Relaxed structures: Tl2PtCl6

In Tl2PtCl6, one Cl atom in 24 was replaced by Br or Te. All runs used one cell of 36 atoms, in which the atoms and the lattice relaxed.

Tl2PtCl6 (Fm-3m), relaxed in r2SCAN:
{"group": "Fm-3m", "cell": {"a": 9.845}, "sites": [["Cl", "24e", 0, 0, 0.2367], ["Pt", "4a", 0, 0, 0], ["Tl", "8c", 0.25, 0.25, 0.25]]}

Tl2PtCl6 (Fm-3m), relaxed in PBEsol:
{"group": "Fm-3m", "cell": {"a": 9.7}, "sites": [["Cl", "24e", 0, 0, 0.2386], ["Pt", "4a", 0, 0, 0], ["Tl", "8c", 0.25, 0.25, 0.25]]}

Tl2PtCl6 (Fm-3m), relaxed in HISS:
{"group": "Fm-3m", "cell": {"a": 9.904}, "sites": [["Cl", "24e", 0, 0, 0.2328], ["Pt", "4a", 0, 0, 0], ["Tl", "8c", 0.25, 0.25, 0.25]]}

Br substituting for Cl in Tl2PtCl6 (Fm-3m), 1 in 24, relaxed in r2SCAN:
{"group": "P4mm", "cell": {"a": 9.863, "c": 9.882}, "sites": [["Br", "1b", 0.5, 0.5, 0.2451], ["Cl", "1a", 0, 0, 0.2364], ["Cl", "1a", 0, 0, 0.7646], ["Cl", "1b", 0.5, 0.5, 0.7591], ["Cl", "2c", 0, 0.5, 0.2647], ["Cl", "2c", 0, 0.5, 0.7366], ["Cl", "4e", 0, 0.2363, 0.0004], ["Cl", "4e", 0, 0.2637, 0.5005], ["Cl", "4f", 0.2361, 0.5, 0.5013], ["Cl", "4f", 0.2636, 0.5, 0.9964], ["Pt", "1a", 0, 0, 0.0003], ["Pt", "1b", 0.5, 0.5, 0.9963], ["Pt", "2c", 0, 0.5, 0.5008], ["Tl", "4d", 0.2473, 0.2473, 0.25], ["Tl", "4d", 0.251, 0.251, 0.7499]]}

Br substituting for Cl in Tl2PtCl6 (Fm-3m), 1 in 24, relaxed in PBEsol:
{"group": "P4mm", "cell": {"a": 9.714, "c": 9.734}, "sites": [["Br", "1b", 0.5, 0.5, 0.2472], ["Cl", "1a", 0, 0, 0.2384], ["Cl", "1a", 0, 0, 0.7627], ["Cl", "1b", 0.5, 0.5, 0.7572], ["Cl", "2c", 0, 0.5, 0.2627], ["Cl", "2c", 0, 0.5, 0.7384], ["Cl", "4e", 0, 0.2383, 0.0004], ["Cl", "4e", 0, 0.2617, 0.5004], ["Cl", "4f", 0.2381, 0.5, 0.5013], ["Cl", "4f", 0.2617, 0.5, 0.9965], ["Pt", "1a", 0, 0, 0.0003], ["Pt", "1b", 0.5, 0.5, 0.9963], ["Pt", "2c", 0, 0.5, 0.5007], ["Tl", "4d", 0.2477, 0.2477, 0.25], ["Tl", "4d", 0.2508, 0.2508, 0.75]]}

Br substituting for Cl in Tl2PtCl6 (Fm-3m), 1 in 24, relaxed in HSE06:
{"group": "P4mm", "cell": {"a": 10.04, "c": 10.051}, "sites": [["Br", "1b", 0.5, 0.5, 0.24], ["Cl", "1a", 0, 0, 0.2315], ["Cl", "1a", 0, 0, 0.77], ["Cl", "1b", 0.5, 0.5, 0.7644], ["Cl", "2c", 0, 0.5, 0.2697], ["Cl", "2c", 0, 0.5, 0.7312], ["Cl", "4e", 0, 0.231, 0.0006], ["Cl", "4e", 0, 0.269, 0.5003], ["Cl", "4f", 0.2308, 0.5, 0.5009], ["Cl", "4f", 0.269, 0.5, 0.9963], ["Pt", "1a", 0, 0, 0.0005], ["Pt", "1b", 0.5, 0.5, 0.9963], ["Pt", "2c", 0, 0.5, 0.5006], ["Tl", "4d", 0.2475, 0.2475, 0.2503], ["Tl", "4d", 0.251, 0.251, 0.7501]]}

Br substituting for Cl in Tl2PtCl6 (Fm-3m), 1 in 24, relaxed in HISS:
{"group": "P4mm", "cell": {"a": 9.922, "c": 9.935}, "sites": [["Br", "1b", 0.5, 0.5, 0.2415], ["Cl", "1a", 0, 0, 0.2327], ["Cl", "1a", 0, 0, 0.7685], ["Cl", "1b", 0.5, 0.5, 0.7632], ["Cl", "2c", 0, 0.5, 0.2683], ["Cl", "2c", 0, 0.5, 0.7326], ["Cl", "4e", 0, 0.2324, 0.0005], ["Cl", "4e", 0, 0.2676, 0.5003], ["Cl", "4f", 0.2323, 0.5, 0.501], ["Cl", "4f", 0.2675, 0.5, 0.9964], ["Pt", "1a", 0, 0, 0.0004], ["Pt", "1b", 0.5, 0.5, 0.9964], ["Pt", "2c", 0, 0.5, 0.5006], ["Tl", "4d", 0.2476, 0.2476, 0.2503], ["Tl", "4d", 0.2509, 0.2509, 0.7502]]}

Te substituting for Cl in Tl2PtCl6 (Fm-3m), 1 in 24, spin-polarized, relaxed in r2SCAN:
36
Lattice="0.0001 -9.7305 -0.0002 -9.9427 0.0009 -0.0012 -0.001 0.0013 -10.0211" pbc="T T T"
Cl -2.326 -9.72 -10.019
Pt -0.004 -9.726 -10.011
Cl -9.934 -7.395 -10.009
Cl -2.61 -4.865 -9.969
Cl -4.944 -2.529 -10.008
Cl -0.002 -2.326 -10.016
Cl -7.606 -0.003 -10.004
Cl -4.982 -4.872 -7.697
Cl -0.005 0 -7.68
Tl -7.474 -7.31 -7.623
Tl -7.479 -2.406 -7.618
Tl -2.495 -7.233 -7.438
Tl -2.5 -2.491 -7.442
Cl -5.02 -9.71 -7.338
Cl -0.031 -4.859 -7.334
Cl -7.35 -9.679 -5.008
Pt -5.024 -9.723 -5.006
Cl -4.966 -7.395 -4.992
Cl -0.054 -7.194 -5.003
Pt -0.049 -4.862 -4.999
Cl -2.516 -4.829 -5.042
Cl -9.927 -2.53 -4.998
Cl -5.055 -2.321 -5.022
Cl -2.688 -0.033 -5.004
Te -7.405 -4.901 -4.943
Cl -0.111 -4.864 -2.666
Cl -5.023 -0.007 -2.673
Tl -2.489 -7.25 -2.556
Tl -2.489 -2.479 -2.561
Tl -7.473 -7.338 -2.354
Tl -7.48 -2.399 -2.381
Cl -9.932 -9.722 -2.324
Cl -4.861 -4.848 -2.328
Cl -7.274 -4.856 -0.052
Cl -4.955 -7.192 -0.013
Pt -4.934 -4.861 -0.001

Te substituting for Cl in Tl2PtCl6 (Fm-3m), 1 in 24, spin-polarized, relaxed in PBEsol:
36
Lattice="-0.0346 -9.8237 -0.0526 -9.6041 -0.0345 -0.0353 -0.0354 -0.0526 -9.7741" pbc="T T T"
Cl -7.389 -9.89 -9.828
Cl -4.853 -7.295 -9.818
Pt -4.882 -4.979 -9.814
Cl -9.639 -2.407 -9.807
Pt -0.071 -0.057 -9.772
Cl -2.58 -4.945 -9.557
Tl -7.295 -7.551 -7.498
Cl -5.18 -4.983 -7.504
Cl -0.104 -0.051 -7.458
Tl -7.264 -2.439 -7.354
Cl -4.848 -9.878 -7.266
Tl -2.496 -7.384 -7.332
Cl -9.421 -4.973 -7.258
Tl -2.433 -2.59 -7.284
Cl -2.426 -5.097 -5.109
Pt -4.88 -9.862 -4.95
Cl -5.112 -7.546 -4.966
Cl -2.572 -9.67 -4.912
Cl -9.462 -7.289 -4.944
Pt -9.595 -4.977 -4.949
Cl -0.142 -2.628 -4.913
Cl -4.645 -2.359 -4.886
Cl -7.153 -0.238 -4.934
Te -7.013 -4.792 -4.709
Cl -4.912 -9.847 -2.634
Tl -2.421 -7.345 -2.576
Cl -0.184 -4.942 -2.601
Cl -9.633 -9.868 -2.401
Tl -7.264 -7.425 -2.427
Cl -4.572 -4.923 -2.355
Tl -7.24 -2.366 -2.357
Tl -2.409 -2.444 -2.432
Cl -7.148 -4.96 -0.305
Cl -0.097 -7.513 -0.051
Cl -4.876 -2.61 -0.034
Cl -2.343 -0.037 -0.039
